Relaxed structures: Y2Sc3N5

One point defect at a time was put into Y2Sc3N5: Sc vacancy (site 1 of 2); Y vacancy. The perfect cell has 30 atoms. Its lattice was held, and the atoms relaxed.

Y2Sc3N5 (R-3m), relaxed in LDA (Quantum ESPRESSO):
{"group": "R-3m", "cell": {"a": 3.246, "c": 39.751}, "sites": [["N", "3a", 0, 0, 0], ["N", "6c", 0, 0, 0.1983], ["N", "6c", 0, 0, 0.3966], ["Sc", "3b", 0, 0, 0.5], ["Sc", "6c", 0, 0, 0.3018], ["Y", "6c", 0, 0, 0.0991]]}

A neutral Sc vacancy (site 1 of 2) in Y2Sc3N5 (R-3m), 30-atom cell, spin-polarized, relaxed in LDA (Quantum ESPRESSO):
{"group": "C2/m", "cell": {"a": 5.622, "b": 9.738, "c": 13.382, "beta": 98.05}, "sites": [["N", "2a", 0, 0, 0], ["N", "4g", 0, 0.3334, 0], ["N", "4i", 0.1039, 0.5, 0.8115], ["N", "4i", 0.1721, 0, 0.6005], ["N", "8j", 0.1039, 0.1667, 0.8121], ["N", "8j", 0.214, 0.3194, 0.6005], ["Sc", "4h", 0, 0.1666, 0.5], ["Sc", "4i", 0.2019, 0.5, 0.0954], ["Sc", "8j", 0.197, 0.1684, 0.0961], ["Y", "4i", 0.1081, 0, 0.302], ["Y", "8j", 0.097, 0.3371, 0.302]]}

A neutral Y vacancy in Y2Sc3N5 (R-3m), 30-atom cell, spin-polarized, relaxed in LDA (Quantum ESPRESSO):
29
Lattice="-4.8689 -2.8111 0 -4.8689 2.8111 0 1.623 -0.937 -13.2504" pbc="T T T"
N -8.114 -0.936 -13.198
N -4.869 -0.938 -13.198
Sc -4.855 -2.803 -12.013
Sc -6.492 -0.016 -12.013
Sc -3.259 0.008 -12.008
N -3.245 -1.872 -10.742
N -4.869 0.937 -10.742
N -1.624 0.935 -10.742
Y -8.115 -0.93 -9.293
Y -4.875 -0.94 -9.293
Y -1.617 -0.94 -9.302
N -6.492 0 -7.932
N -3.246 0 -7.88
N 0 0 -7.932
Sc -3.245 -1.831 -6.572
Sc -4.833 0.916 -6.572
Sc -1.66 0.915 -6.572
N -4.989 -1.006 -5.464
N -1.503 -1.006 -5.463
N -8.115 -0.799 -5.464
Y -6.491 0 -3.942
Y 0 0 -3.942
N -3.245 -2.011 -2.407
N -6.373 -1.806 -2.407
N -4.987 1.005 -2.407
Sc -4.829 -0.913 -1.313
Sc -1.662 -0.915 -1.313
Sc -3.247 1.827 -1.313
N -3.245 0 0
